Relaxed structures: K3H2F

In K3H2F, one F atom in 9 was replaced by O or Cl. All runs used one cell of 54 atoms, in which the atoms and the lattice relaxed.

K3H2F (I4/mmm), relaxed in r2SCAN+D3(BJ):
{"group": "I4/mmm", "cell": {"a": 3.861, "c": 16.405}, "sites": [["F", "2b", 0, 0, 0.5], ["H", "4e", 0, 0, 0.1655], ["K", "2a", 0, 0, 0], ["K", "4e", 0, 0, 0.3371]]}

K3H2F (I4/mmm), relaxed in HSE06:
{"group": "I4/mmm", "cell": {"a": 3.921, "c": 16.647}, "sites": [["F", "2b", 0, 0, 0.5], ["H", "4e", 0, 0, 0.1652], ["K", "2a", 0, 0, 0], ["K", "4e", 0, 0, 0.3372]]}

O substituting for F in K3H2F (I4/mmm), 1 in 9, spin-polarized, relaxed in r2SCAN:
{"group": "I4/mmm", "cell": {"a": 11.718, "c": 16.54}, "sites": [["F", "8h", 0.1654, 0.1654, 0], ["F", "8j", 0, 0.3359, 0.5], ["H", "4e", 0, 0, 0.1666], ["H", "16m", 0.1666, 0.1666, 0.3345], ["H", "16n", 0, 0.333, 0.1654], ["K", "2a", 0, 0, 0], ["K", "4e", 0, 0, 0.3378], ["K", "8h", 0.1703, 0.1703, 0.5], ["K", "8i", 0, 0.3334, 0], ["K", "16m", 0.1664, 0.1664, 0.1628], ["K", "16n", 0, 0.3333, 0.3379], ["O", "2b", 0, 0, 0.5]]}

O substituting for F in K3H2F (I4/mmm), 1 in 9, spin-polarized, relaxed in PBEsol:
{"group": "I4/mmm", "cell": {"a": 11.633, "c": 16.392}, "sites": [["F", "8h", 0.1651, 0.1651, 0], ["F", "8j", 0, 0.337, 0.5], ["H", "4e", 0, 0, 0.1667], ["H", "16m", 0.1678, 0.1678, 0.3334], ["H", "16n", 0, 0.3332, 0.1658], ["K", "2a", 0, 0, 0], ["K", "4e", 0, 0, 0.3419], ["K", "8h", 0.1661, 0.1661, 0.5], ["K", "8i", 0, 0.3333, 0], ["K", "16m", 0.1664, 0.1664, 0.1628], ["K", "16n", 0, 0.333, 0.3378], ["O", "2b", 0, 0, 0.5]]}

O substituting for F in K3H2F (I4/mmm), 1 in 9, spin-polarized, relaxed in r2SCAN+D3(BJ):
{"group": "I4/mmm", "cell": {"a": 11.615, "c": 16.39}, "sites": [["F", "8h", 0.1652, 0.1652, 0], ["F", "8j", 0, 0.3357, 0.5], ["H", "4e", 0, 0, 0.167], ["H", "16m", 0.1667, 0.1667, 0.3342], ["H", "16n", 0, 0.333, 0.1657], ["K", "2a", 0, 0, 0], ["K", "4e", 0, 0, 0.3376], ["K", "8h", 0.1703, 0.1703, 0.5], ["K", "8i", 0, 0.3333, 0], ["K", "16m", 0.1664, 0.1664, 0.1632], ["K", "16n", 0, 0.3334, 0.3375], ["O", "2b", 0, 0, 0.5]]}

O substituting for F in K3H2F (I4/mmm), 1 in 9, spin-polarized, relaxed in HSE06:
{"group": "I4/mmm", "cell": {"a": 11.793, "c": 16.645}, "sites": [["F", "8h", 0.1657, 0.1657, 0], ["F", "8j", 0, 0.3358, 0.5], ["H", "4e", 0, 0, 0.1661], ["H", "16m", 0.1665, 0.1665, 0.3345], ["H", "16n", 0, 0.333, 0.1654], ["K", "2a", 0, 0, 0], ["K", "4e", 0, 0, 0.3356], ["K", "8h", 0.1697, 0.1697, 0.5], ["K", "8i", 0, 0.3335, 0], ["K", "16m", 0.1666, 0.1666, 0.1631], ["K", "16n", 0, 0.3335, 0.3375], ["O", "2b", 0, 0, 0.5]]}

Cl substituting for F in K3H2F (I4/mmm), 1 in 9, relaxed in r2SCAN:
{"group": "I4/mmm", "cell": {"a": 11.798, "c": 16.703}, "sites": [["Cl", "2b", 0, 0, 0.5], ["F", "8h", 0.1638, 0.1638, 0], ["F", "8j", 0, 0.3381, 0.5], ["H", "4e", 0, 0, 0.1619], ["H", "16m", 0.1682, 0.1682, 0.3332], ["H", "16n", 0, 0.3325, 0.1646], ["K", "2a", 0, 0, 0], ["K", "4e", 0, 0, 0.3223], ["K", "8h", 0.1793, 0.1793, 0.5], ["K", "8i", 0, 0.3339, 0], ["K", "16m", 0.1665, 0.1665, 0.1623], ["K", "16n", 0, 0.3327, 0.3386]]}

Cl substituting for F in K3H2F (I4/mmm), 1 in 9, relaxed in PBEsol:
{"group": "I4/mmm", "cell": {"a": 11.725, "c": 16.582}, "sites": [["Cl", "2b", 0, 0, 0.5], ["F", "8h", 0.1641, 0.1641, 0], ["F", "8j", 0, 0.3382, 0.5], ["H", "4e", 0, 0, 0.1622], ["H", "16m", 0.1682, 0.1682, 0.3331], ["H", "16n", 0, 0.3326, 0.1649], ["K", "2a", 0, 0, 0], ["K", "4e", 0, 0, 0.3225], ["K", "8h", 0.1788, 0.1788, 0.5], ["K", "8i", 0, 0.3341, 0], ["K", "16m", 0.1666, 0.1666, 0.1627], ["K", "16n", 0, 0.3328, 0.3381]]}

Cl substituting for F in K3H2F (I4/mmm), 1 in 9, relaxed in r2SCAN+D3(BJ):
{"group": "I4/mmm", "cell": {"a": 11.695, "c": 16.553}, "sites": [["Cl", "2b", 0, 0, 0.5], ["F", "8h", 0.1634, 0.1634, 0], ["F", "8j", 0, 0.3378, 0.5], ["H", "4e", 0, 0, 0.1618], ["H", "16m", 0.1682, 0.1682, 0.333], ["H", "16n", 0, 0.3326, 0.165], ["K", "2a", 0, 0, 0], ["K", "4e", 0, 0, 0.3219], ["K", "8h", 0.1794, 0.1794, 0.5], ["K", "8i", 0, 0.3336, 0], ["K", "16m", 0.1665, 0.1665, 0.1627], ["K", "16n", 0, 0.3326, 0.3381]]}

Cl substituting for F in K3H2F (I4/mmm), 1 in 9, relaxed in HSE06:
{"group": "I4/mmm", "cell": {"a": 11.874, "c": 16.797}, "sites": [["Cl", "2b", 0, 0, 0.5], ["F", "8h", 0.1644, 0.1644, 0], ["F", "8j", 0, 0.3384, 0.5], ["H", "4e", 0, 0, 0.1624], ["H", "16m", 0.1683, 0.1683, 0.3331], ["H", "16n", 0, 0.3325, 0.1647], ["K", "2a", 0, 0, 0], ["K", "4e", 0, 0, 0.3227], ["K", "8h", 0.1787, 0.1787, 0.5], ["K", "8i", 0, 0.3342, 0], ["K", "16m", 0.1666, 0.1666, 0.1628], ["K", "16n", 0, 0.3328, 0.3381]]}
